Relaxed structures: TiCu3

In TiCu3, a fraction x of the Cu atoms was replaced by Ag. Every composition used one cell of 16 atoms with 12 of these sites, and the atoms and the lattice relaxed.

TiCu3 (Fm-3m), relaxed in PBEsol (Quantum ESPRESSO):
{"group": "Fm-3m", "cell": {"a": 5.829}, "sites": [["Cu", "4b", 0, 0, 0.5], ["Cu", "8c", 0.25, 0.25, 0.25], ["Ti", "4a", 0, 0, 0]]}

Ti4Cu9Ag3 (Pm-3m), unstable to distortion according to a learned potential, relaxed in PBEsol (Quantum ESPRESSO):
{"group": "Pm-3m", "cell": {"a": 5.98}, "sites": [["Ag", "3c", 0, 0.5, 0.5], ["Cu", "1a", 0, 0, 0], ["Cu", "8g", 0.242, 0.242, 0.242], ["Ti", "1b", 0.5, 0.5, 0.5], ["Ti", "3d", 0, 0, 0.5]]}

Ti4Cu5Ag7 (P-43m), unstable to distortion according to a learned potential, relaxed in PBEsol (Quantum ESPRESSO):
{"group": "P-43m", "cell": {"a": 6.193}, "sites": [["Ag", "1b", 0.5, 0.5, 0.5], ["Ag", "3c", 0, 0.5, 0.5], ["Ag", "3d", 0, 0, 0.5], ["Cu", "1a", 0, 0, 0], ["Cu", "4e", 0.2423, 0.2423, 0.2423], ["Ti", "4e", 0.2412, 0.2412, 0.7588]]}

Ti4CuAg11 (Pm-3m), unstable to distortion according to a learned potential, relaxed in PBEsol (Quantum ESPRESSO):
{"group": "Pm-3m", "cell": {"a": 6.369}, "sites": [["Ag", "3c", 0, 0.5, 0.5], ["Ag", "8g", 0.2441, 0.2441, 0.2441], ["Cu", "1a", 0, 0, 0], ["Ti", "1b", 0.5, 0.5, 0.5], ["Ti", "3d", 0, 0, 0.5]]}

TiAg3 (Fm-3m), relaxed in r2SCAN (VASP):
{"group": "Fm-3m", "cell": {"a": 6.474}, "sites": [["Ag", "4b", 0, 0, 0.5], ["Ag", "8c", 0.25, 0.25, 0.25], ["Ti", "4a", 0, 0, 0]]}

TiAg3 (Fm-3m), relaxed in PBEsol (Quantum ESPRESSO):
{"group": "Fm-3m", "cell": {"a": 6.412}, "sites": [["Ag", "4b", 0, 0, 0.5], ["Ag", "8c", 0.25, 0.25, 0.25], ["Ti", "4a", 0, 0, 0]]}
